Computed properties of Ba2AsCl (R-3m)

This crystal was modelled from Ba2PCl (R-3m) by replacing P by As.

We optimised the atoms and lattice with plane-wave PBEsol in VASP, keeping the symmetry. We then ran the hybrid HSE06@PBE (GPAW) on the result. For comparison we relaxed it with the machine-learned potential PET-OMAD-S and r2SCAN (VASP).

Computing times, on virtual CPUs of a shared Intel Xeon server
Method | k-points | One run
PBEsol (VASP) | 7×7×7 | not given
r2SCAN (VASP) | 7×7×7 | not given
HSE06@PBE (GPAW) | 4×4×4 | 5.5 min on 2 CPUs
PET-OMAD-S | n/a | under 1 s on 1 CPU
One run is the wall time to compute the 4-atom cell from scratch, at fixed geometry with those k-points, plus any analysis of its bands, orbitals and charges, which differs between methods.

The crystal is trigonal (R-3m). Its primitive cell in POSCAR format:
Ba2AsCl
1.0
4.6735 0 0
-2.3368 -4.0474 0
0 2.6983 -7.4196
As Cl Ba
1 1 2
Direct
0.5 0 0.5
0 0 0
0.2439 0.4878 0.7317
0.7561 0.5122 0.2683

Ba has 3 As at 3.20 and 3 Cl at 3.35 Å.

At 0 K, PBEsol finds no imaginary vibration at the zone centre.

Property | PBEsol | HSE06@PBE | PET-OMAD-S | r2SCAN
Band gap (eV) | 0.98 | 1.71 | n/a | 1.39
Formation energy (eV/atom) | −1.730 | n/a | −1.701 | −2.005
Volume per atom (Å³) | 35.09 | n/a | 35.43 | 36.72
Bulk modulus (GPa) | 28 | n/a | 27 | n/a
Harmonic-mean electron mass (m_e) | 0.433 | n/a | n/a | 0.469
Shear modulus (GPa) | 16 | n/a | 16 | n/a
Debye temperature from elasticity (K) | 191 | n/a | 188 | n/a
Highest TO phonon at Γ (cm⁻¹) | 150 | n/a | 145 | n/a

In PBEsol the gap is direct; the valence edge is mainly As p; the conduction edge is mainly Ba d.